Orthorhombic Er2Fe2CoSn5 from first principles

The starting structure is that of Y2Co3Ge5 (C2/c), with Y replaced by Er, the Co on one of its sites replaced by Fe, and Ge replaced by Sn.

VASP relaxed the atoms and the lattice in PBE, with PBE PAW potentials (Fe_pv, Co, Sn_d, Er_3), a 520 eV cutoff, Gaussian smearing of 0.1 eV and 5×5×5 k-points along the computed cell's own vectors. The spins are collinear and spin–orbit coupling is left out, so no moment has an orbital part. An atom's moment is the part within a sphere round it, so the atoms' moments needn't add up to the cell's. In a test, such moments on V to Ni lay typically 0.2 to 0.4 μB from measured ordered moments. In a test, a search of spin orders like the one below ended with antiparallel spins for three in four known antiferromagnets, and with parallel ones for seven in eight ferromagnets.

Computing times, on virtual CPUs of a shared Intel Xeon server
Method | k-points | Work | Runs | Total CPU time
PBE (VASP) | 5×5×5 | 1 cell of 20 atoms, relaxed | 5 | 13 h
A total includes any relaxation, mostly from another method's geometry, and further runs for band edges, spin states, other properties or references, whose cells and meshes can differ.

The 4f electrons of Er are frozen in the core, as in Er³⁺, so no computed moment includes theirs. By Hund's rules the free ion has 9 μB, from spin and orbit together, and a crystal's field can lower that. The PBE formation energy is against the pure elements, each relaxed by the same method, and has no fitted corrections. In a test on known compounds, such values lay typically 0.05 eV per atom from measured enthalpies, and over 0.18 in one case of ten. It doesn't show whether the crystal is stable against other compounds.

The crystal is orthorhombic (Ibam). Its 20-atom cell in JSON:
{"lattice_angstrom": [[5.9337, -6.5323, -0.1026], [5.9337, 6.5323, -0.1026], [-3.0779, 0.0, 5.3049]], "species": ["Fe", "Fe", "Fe", "Fe", "Co", "Co", "Sn", "Sn", "Sn", "Sn", "Sn", "Sn", "Sn", "Sn", "Sn", "Sn", "Er", "Er", "Er", "Er"], "fractional": [[0.4338, 0.7353, 0.0846], [0.2647, 0.5662, 0.4154], [0.5662, 0.2647, 0.9154], [0.7353, 0.4338, 0.5846], [0.0, 0.0, 0.25], [0.0, 0.0, 0.75], [0.7383, 0.8817, 0.31], [0.1183, 0.2617, 0.19], [0.2617, 0.1183, 0.69], [0.8817, 0.7383, 0.81], [0.2056, 0.7944, 0.25], [0.7944, 0.2056, 0.75], [0.5, 0.5, 0.25], [0.5, 0.5, 0.75], [0.7944, 0.2056, 0.25], [0.2056, 0.7944, 0.75], [0.436, 0.1132, 0.2746], [0.8868, 0.564, 0.2254], [0.564, 0.8868, 0.7254], [0.1132, 0.436, 0.7746]]}

Spin moments in μB, without the 4f electrons of Er, in the same order of atoms:
PBE: 1.31 1.31 1.31 1.31 0.54 0.54 −0.04 −0.04 −0.04 −0.04 −0.03 −0.03 −0.06 −0.06 −0.03 −0.03 −0.11 −0.11 −0.11 −0.11

Net spin moment of the 20-atom cell, without the 4f electrons of Er: PBE gives 5.24 μB
Formation energy: PBE gives −0.214 eV/atom
Volume: PBE gives 20.36 Å³ per atom

In PBE the state given has parallel spins, and no gap or one of under 0.1 eV. Its spins started with sizes of 3 μB on Fe and 2.5 μB on Co. The crystal was first relaxed from a start with parallel spins, and two other patterns of signs were then tried at that geometry. The first state is the one given. The nearest other had antiparallel spins that don't cancel, with a net moment of 3.57 μB for this cell, and lay 12 meV per atom of Co or Fe above it. An order that wasn't tried may lie lower. The relaxation kept the symmetry of the atoms and their starting spins. Any distortions of under 0.02 Å were then averaged out. The crystal started in the space group C2/c and ended in Ibam.